Relaxed structures: Ga3Al5P8

In Ga3Al5P8, every P atom was replaced by As or Sb. Each began in the structure of Ga3Al5P8, and the atoms and the lattice relaxed within its symmetry.

Ga3Al5P8 (R3m), relaxed in r2SCAN:
{"group": "R3m", "cell": {"a": 3.868, "c": 75.778}, "sites": [["Al", "3a", 0, 0, 0.0001], ["Al", "3a", 0, 0, 0.2501], ["Al", "3a", 0, 0, 0.4999], ["Al", "3a", 0, 0, 0.75], ["Al", "3a", 0, 0, 0.875], ["Ga", "3a", 0, 0, 0.1249], ["Ga", "3a", 0, 0, 0.375], ["Ga", "3a", 0, 0, 0.625], ["P", "3a", 0, 0, 0.0937], ["P", "3a", 0, 0, 0.2188], ["P", "3a", 0, 0, 0.3437], ["P", "3a", 0, 0, 0.4687], ["P", "3a", 0, 0, 0.5938], ["P", "3a", 0, 0, 0.7187], ["P", "3a", 0, 0, 0.8437], ["P", "3a", 0, 0, 0.9688]]}

Ga3Al5P8 (R3m), relaxed in PBEsol:
{"group": "R3m", "cell": {"a": 3.861, "c": 75.643}, "sites": [["Al", "3a", 0, 0, 0.125], ["Al", "3a", 0, 0, 0.25], ["Al", "3a", 0, 0, 0.5001], ["Al", "3a", 0, 0, 0.7499], ["Al", "3a", 0, 0, 0.9999], ["Ga", "3a", 0, 0, 0.3749], ["Ga", "3a", 0, 0, 0.625], ["Ga", "3a", 0, 0, 0.8751], ["P", "3a", 0, 0, 0.0312], ["P", "3a", 0, 0, 0.1563], ["P", "3a", 0, 0, 0.2813], ["P", "3a", 0, 0, 0.4061], ["P", "3a", 0, 0, 0.5314], ["P", "3a", 0, 0, 0.6562], ["P", "3a", 0, 0, 0.7812], ["P", "3a", 0, 0, 0.9063]]}

Ga3Al5As8 (R3m), relaxed in r2SCAN:
{"group": "R3m", "cell": {"a": 4.013, "c": 78.61}, "sites": [["Al", "3a", 0, 0, 0.0001], ["Al", "3a", 0, 0, 0.2501], ["Al", "3a", 0, 0, 0.5], ["Al", "3a", 0, 0, 0.7501], ["Al", "3a", 0, 0, 0.875], ["As", "3a", 0, 0, 0.0937], ["As", "3a", 0, 0, 0.2188], ["As", "3a", 0, 0, 0.3437], ["As", "3a", 0, 0, 0.4687], ["As", "3a", 0, 0, 0.5937], ["As", "3a", 0, 0, 0.7188], ["As", "3a", 0, 0, 0.8437], ["As", "3a", 0, 0, 0.9688], ["Ga", "3a", 0, 0, 0.1249], ["Ga", "3a", 0, 0, 0.3749], ["Ga", "3a", 0, 0, 0.625]]}

Ga3Al5As8 (R3m), relaxed in PBEsol:
{"group": "R3m", "cell": {"a": 4.01, "c": 78.541}, "sites": [["Al", "3a", 0, 0, 0.125], ["Al", "3a", 0, 0, 0.25], ["Al", "3a", 0, 0, 0.5], ["Al", "3a", 0, 0, 0.7499], ["Al", "3a", 0, 0, 0.9999], ["As", "3a", 0, 0, 0.0312], ["As", "3a", 0, 0, 0.1563], ["As", "3a", 0, 0, 0.2813], ["As", "3a", 0, 0, 0.4062], ["As", "3a", 0, 0, 0.5313], ["As", "3a", 0, 0, 0.6563], ["As", "3a", 0, 0, 0.7812], ["As", "3a", 0, 0, 0.9063], ["Ga", "3a", 0, 0, 0.375], ["Ga", "3a", 0, 0, 0.625], ["Ga", "3a", 0, 0, 0.8751]]}

Ga3Al5Sb8 (R3m), relaxed in PBEsol:
{"group": "R3m", "cell": {"a": 4.344, "c": 85.039}, "sites": [["Al", "3a", 0, 0, 0.125], ["Al", "3a", 0, 0, 0.25], ["Al", "3a", 0, 0, 0.5002], ["Al", "3a", 0, 0, 0.7498], ["Al", "3a", 0, 0, 0.9999], ["Ga", "3a", 0, 0, 0.3749], ["Ga", "3a", 0, 0, 0.625], ["Ga", "3a", 0, 0, 0.8751], ["Sb", "3a", 0, 0, 0.0313], ["Sb", "3a", 0, 0, 0.1564], ["Sb", "3a", 0, 0, 0.2814], ["Sb", "3a", 0, 0, 0.406], ["Sb", "3a", 0, 0, 0.5315], ["Sb", "3a", 0, 0, 0.6562], ["Sb", "3a", 0, 0, 0.7812], ["Sb", "3a", 0, 0, 0.9063]]}

Ga3Al5As8 (R3m), held on the lattice of Ga3Al5P8, relaxed in r2SCAN:
{"group": "R3m", "cell": {"a": 3.868, "c": 75.778}, "sites": [["Al", "3a", 0, 0, 0.125], ["Al", "3a", 0, 0, 0.25], ["Al", "3a", 0, 0, 0.5], ["Al", "3a", 0, 0, 0.7499], ["Al", "3a", 0, 0, 0.9999], ["As", "3a", 0, 0, 0.0312], ["As", "3a", 0, 0, 0.1563], ["As", "3a", 0, 0, 0.2812], ["As", "3a", 0, 0, 0.4062], ["As", "3a", 0, 0, 0.5313], ["As", "3a", 0, 0, 0.6563], ["As", "3a", 0, 0, 0.7812], ["As", "3a", 0, 0, 0.9063], ["Ga", "3a", 0, 0, 0.375], ["Ga", "3a", 0, 0, 0.625], ["Ga", "3a", 0, 0, 0.8751]]}

Ga3Al5As8 (R3m), held on the lattice of Ga3Al5P8, relaxed in PBEsol:
{"group": "R3m", "cell": {"a": 3.861, "c": 75.643}, "sites": [["Al", "3a", 0, 0, 0.125], ["Al", "3a", 0, 0, 0.25], ["Al", "3a", 0, 0, 0.5001], ["Al", "3a", 0, 0, 0.7499], ["Al", "3a", 0, 0, 0.9999], ["As", "3a", 0, 0, 0.0312], ["As", "3a", 0, 0, 0.1563], ["As", "3a", 0, 0, 0.2813], ["As", "3a", 0, 0, 0.4062], ["As", "3a", 0, 0, 0.5313], ["As", "3a", 0, 0, 0.6563], ["As", "3a", 0, 0, 0.7812], ["As", "3a", 0, 0, 0.9063], ["Ga", "3a", 0, 0, 0.375], ["Ga", "3a", 0, 0, 0.625], ["Ga", "3a", 0, 0, 0.8751]]}
